Relaxed structures: Mo2Ru3Co2

The amount of Ni in Mo2Ru3Co2 was varied, by putting it in place of one Co atom (site 4 of 4) in cells of 42 and 14 atoms. In each cell the atoms and the lattice relaxed.

Mo2Ru3Co2 (P3m1), spin-polarized, relaxed in r2SCAN:
{"group": "P3m1", "cell": {"a": 2.71, "c": 29.744}, "sites": [["Co", "1b", "1/3", "2/3", 0.0287], ["Co", "1b", "1/3", "2/3", 0.7592], ["Co", "1c", "2/3", "1/3", 0.2417], ["Co", "1c", "2/3", "1/3", 0.9671], ["Mo", "1b", "1/3", "2/3", 0.1711], ["Mo", "1b", "1/3", "2/3", 0.468], ["Mo", "1c", "2/3", "1/3", 0.3838], ["Mo", "1c", "2/3", "1/3", 0.6877], ["Ru", "1b", "1/3", "2/3", 0.3123], ["Ru", "1b", "1/3", "2/3", 0.6148], ["Ru", "1b", "1/3", "2/3", 0.8974], ["Ru", "1c", "2/3", "1/3", 0.0992], ["Ru", "1c", "2/3", "1/3", 0.5408], ["Ru", "1c", "2/3", "1/3", 0.8282]]}

Ni substituting for Co (site 4 of 4) in Mo2Ru3Co2 (P3m1), 8.33% Ni, spin-polarized, relaxed in r2SCAN:
{"group": "P31m", "cell": {"a": 4.693, "c": 29.749}, "sites": [["Co", "1a", 0, 0, 0.2417], ["Co", "2b", "1/3", "2/3", 0.2417], ["Co", "2b", "1/3", "2/3", 0.9671], ["Co", "3c", 0, 0.664, 0.0289], ["Co", "3c", 0, 0.6657, 0.7592], ["Mo", "1a", 0, 0, 0.384], ["Mo", "1a", 0, 0, 0.6877], ["Mo", "2b", "1/3", "2/3", 0.384], ["Mo", "2b", "1/3", "2/3", 0.6878], ["Mo", "3c", 0, 0.6666, 0.4681], ["Mo", "3c", 0, 0.6668, 0.1712], ["Ni", "1a", 0, 0, 0.9655], ["Ru", "1a", 0, 0, 0.0989], ["Ru", "1a", 0, 0, 0.5409], ["Ru", "1a", 0, 0, 0.828], ["Ru", "2b", "1/3", "2/3", 0.0987], ["Ru", "2b", "1/3", "2/3", 0.5409], ["Ru", "2b", "1/3", "2/3", 0.8282], ["Ru", "3c", 0, 0.6663, 0.8974], ["Ru", "3c", 0, 0.6666, 0.6149], ["Ru", "3c", 0, 0.6667, 0.3124]]}

Ni substituting for Co (site 4 of 4) in Mo2Ru3Co2 (P3m1), 8.33% Ni, spin-polarized, relaxed in PBEsol:
{"group": "P31m", "cell": {"a": 4.655, "c": 29.489}, "sites": [["Co", "1a", 0, 0, 0.2417], ["Co", "2b", "1/3", "2/3", 0.2417], ["Co", "2b", "1/3", "2/3", 0.9664], ["Co", "3c", 0, 0.6655, 0.0293], ["Co", "3c", 0, 0.6659, 0.7595], ["Mo", "1a", 0, 0, 0.3836], ["Mo", "1a", 0, 0, 0.6893], ["Mo", "2b", "1/3", "2/3", 0.3836], ["Mo", "2b", "1/3", "2/3", 0.6892], ["Mo", "3c", 0, 0.6666, 0.1718], ["Mo", "3c", 0, 0.6666, 0.4676], ["Ni", "1a", 0, 0, 0.966], ["Ru", "1a", 0, 0, 0.0984], ["Ru", "1a", 0, 0, 0.5413], ["Ru", "1a", 0, 0, 0.8275], ["Ru", "2b", "1/3", "2/3", 0.0981], ["Ru", "2b", "1/3", "2/3", 0.5414], ["Ru", "2b", "1/3", "2/3", 0.8275], ["Ru", "3c", 0, 0.6658, 0.8979], ["Ru", "3c", 0, 0.6667, 0.3108], ["Ru", "3c", 0, 0.6668, 0.6151]]}

Ni substituting for Co (site 4 of 4) in Mo2Ru3Co2 (P3m1), 25% Ni, spin-polarized, relaxed in r2SCAN:
14
Lattice="2.7074 0 0 -1.3537 2.3447 0 0 0 29.7879" pbc="T T T"
Co 0 1.563 0.88
Ru 1.354 0.782 2.926
Mo 0 1.563 5.109
Co 1.354 0.782 7.204
Ru 0 1.563 9.314
Mo 1.354 0.782 11.441
Mo 0 1.563 13.947
Ru 1.354 0.782 16.113
Ru 0 1.563 18.316
Mo 1.354 0.782 20.483
Co 0 1.563 22.616
Ru 1.354 0.782 24.669
Ru 0 1.563 26.723
Ni 1.354 0.782 28.774

Ni substituting for Co (site 4 of 4) in Mo2Ru3Co2 (P3m1), 25% Ni, spin-polarized, relaxed in PBEsol:
14
Lattice="2.6873 0 0 -1.3437 2.3273 0 0 0 29.5104" pbc="T T T"
Co 0 1.552 0.875
Ru 1.344 0.776 2.896
Mo 0 1.552 5.074
Co 1.344 0.776 7.135
Ru 0 1.552 9.175
Mo 1.344 0.776 11.322
Mo 0 1.552 13.802
Ru 1.344 0.776 15.974
Ru 0 1.552 18.151
Mo 1.344 0.776 20.335
Co 0 1.552 22.413
Ru 1.344 0.776 24.419
Ru 0 1.552 26.487
Ni 1.344 0.776 28.514
